Relaxed structures: Ta2PdC

One point defect at a time was put into Ta2PdC: C vacancy; Pd vacancy; Ta vacancy. The perfect cell has 28 atoms. Its lattice was held, and the atoms relaxed.

Ta2PdC (R-3m), relaxed in r2SCAN:
{"group": "R-3m", "cell": {"a": 3.081, "c": 20.696}, "sites": [["C", "3b", 0, 0, 0.5], ["Pd", "3a", 0, 0, 0], ["Ta", "6c", 0, 0, 0.2262]]}

Ta2PdC (R-3m), relaxed in PBEsol:
{"group": "R-3m", "cell": {"a": 3.063, "c": 20.592}, "sites": [["C", "3b", 0, 0, 0.5], ["Pd", "3a", 0, 0, 0], ["Ta", "6c", 0, 0, 0.2263]]}

A neutral C vacancy in Ta2PdC (R-3m), 28-atom cell, relaxed in r2SCAN:
{"group": "R-3", "cell": {"a": 8.152, "c": 20.696}, "sites": [["C", "18f", 0.0469, 0.8098, 0.6663], ["Pd", "3b", 0, 0, 0.5], ["Pd", "18f", 0.0457, 0.8059, 0.1672], ["Ta", "6c", 0, 0, 0.2741], ["Ta", "18f", 0.0466, 0.8078, 0.3923], ["Ta", "18f", 0.0472, 0.814, 0.9399]]}

A neutral C vacancy in Ta2PdC (R-3m), 28-atom cell, relaxed in PBEsol:
{"group": "R-3", "cell": {"a": 8.104, "c": 20.592}, "sites": [["C", "18f", 0.0475, 0.8095, 0.6663], ["Pd", "3b", 0, 0, 0.5], ["Pd", "18f", 0.0459, 0.8067, 0.1671], ["Ta", "6c", 0, 0, 0.2742], ["Ta", "18f", 0.047, 0.8082, 0.3924], ["Ta", "18f", 0.0472, 0.8135, 0.9397]]}

A neutral Pd vacancy in Ta2PdC (R-3m), 28-atom cell, relaxed in r2SCAN:
{"group": "R-3", "cell": {"a": 8.152, "c": 20.696}, "sites": [["C", "3b", 0, 0, 0.5], ["C", "18f", 0.0457, 0.8079, 0.1678], ["Pd", "18f", 0.0407, 0.8052, 0.6667], ["Ta", "6c", 0, 0, 0.2267], ["Ta", "18f", 0.0452, 0.807, 0.4405], ["Ta", "18f", 0.0468, 0.8108, 0.8934]]}

A neutral Pd vacancy in Ta2PdC (R-3m), 28-atom cell, relaxed in PBEsol:
{"group": "R-3", "cell": {"a": 8.104, "c": 20.592}, "sites": [["C", "3b", 0, 0, 0.5], ["C", "18f", 0.0457, 0.808, 0.1674], ["Pd", "18f", 0.0411, 0.8065, 0.6667], ["Ta", "6c", 0, 0, 0.2265], ["Ta", "18f", 0.0457, 0.8074, 0.4404], ["Ta", "18f", 0.0468, 0.8097, 0.8935]]}

A neutral Ta vacancy in Ta2PdC (R-3m), 28-atom cell, relaxed in r2SCAN:
{"group": "R3", "cell": {"a": 8.152, "c": 20.696}, "sites": [["C", "3a", 0, 0, 0.5011], ["C", "9b", 0.0487, 0.8058, 0.1673], ["C", "9b", 0.1419, 0.4294, 0.4999], ["Pd", "3a", 0, 0, 0.9995], ["Pd", "9b", 0.0319, 0.7949, 0.6663], ["Pd", "9b", 0.1168, 0.3959, 0.001], ["Ta", "3a", 0, 0, 0.7738], ["Ta", "9b", 0.0456, 0.8047, 0.8919], ["Ta", "9b", 0.0547, 0.8195, 0.4382], ["Ta", "9b", 0.1435, 0.4247, 0.2254], ["Ta", "9b", 0.1495, 0.4361, 0.7765]]}

A neutral Ta vacancy in Ta2PdC (R-3m), 28-atom cell, relaxed in PBEsol:
{"group": "R3", "cell": {"a": 8.104, "c": 20.592}, "sites": [["C", "3a", 0, 0, 0.5009], ["C", "9b", 0.0485, 0.8072, 0.1674], ["C", "9b", 0.1419, 0.429, 0.4999], ["Pd", "3a", 0, 0, 0.9996], ["Pd", "9b", 0.0346, 0.7979, 0.6664], ["Pd", "9b", 0.1204, 0.4, 0.0008], ["Ta", "3a", 0, 0, 0.7737], ["Ta", "9b", 0.0463, 0.8051, 0.8921], ["Ta", "9b", 0.054, 0.8182, 0.4383], ["Ta", "9b", 0.1434, 0.4247, 0.2257], ["Ta", "9b", 0.1488, 0.4352, 0.7759]]}
